Relaxed structures: HfZr2NbO8

Hydrostatic pressure was applied to HfZr2NbO8. The atoms and the lattice relaxed at each pressure.

HfZr2NbO8 (P-4m2), relaxed in PBEsol (GPAW):
{"group": "P-4m2", "cell": {"a": 3.562, "c": 10.204}, "sites": [["Hf", "1d", 0, 0, 0.5], ["Nb", "1a", 0, 0, 0], ["O", "2g", 0, 0.5, 0.0973], ["O", "2g", 0, 0.5, 0.3505], ["O", "2g", 0, 0.5, 0.603], ["O", "2g", 0, 0.5, 0.8561], ["Zr", "2f", 0.5, 0.5, 0.2473]]}

HfZr2NbO8 (P-4m2), at 4 GPa, relaxed in PBEsol (GPAW):
{"group": "P-4m2", "cell": {"a": 3.544, "c": 10.11}, "sites": [["Hf", "1d", 0, 0, 0.5], ["Nb", "1a", 0, 0, 0], ["O", "2g", 0, 0.5, 0.0995], ["O", "2g", 0, 0.5, 0.3527], ["O", "2g", 0, 0.5, 0.6053], ["O", "2g", 0, 0.5, 0.8584], ["Zr", "2f", 0.5, 0.5, 0.2473]]}

HfZr2NbO8 (P-4m2), at 8 GPa, relaxed in PBEsol (GPAW):
{"group": "P-4m2", "cell": {"a": 3.528, "c": 10.029}, "sites": [["Hf", "1d", 0, 0, 0.5], ["Nb", "1a", 0, 0, 0], ["O", "2g", 0, 0.5, 0.1016], ["O", "2g", 0, 0.5, 0.3548], ["O", "2g", 0, 0.5, 0.6074], ["O", "2g", 0, 0.5, 0.8605], ["Zr", "2f", 0.5, 0.5, 0.2473]]}

HfZr2NbO8 (P-4m2), at 12 GPa, relaxed in PBEsol (GPAW):
{"group": "P-4m2", "cell": {"a": 3.513, "c": 9.959}, "sites": [["Hf", "1d", 0, 0, 0.5], ["Nb", "1a", 0, 0, 0], ["O", "2g", 0, 0.5, 0.1035], ["O", "2g", 0, 0.5, 0.3567], ["O", "2g", 0, 0.5, 0.6093], ["O", "2g", 0, 0.5, 0.8624], ["Zr", "2f", 0.5, 0.5, 0.2473]]}
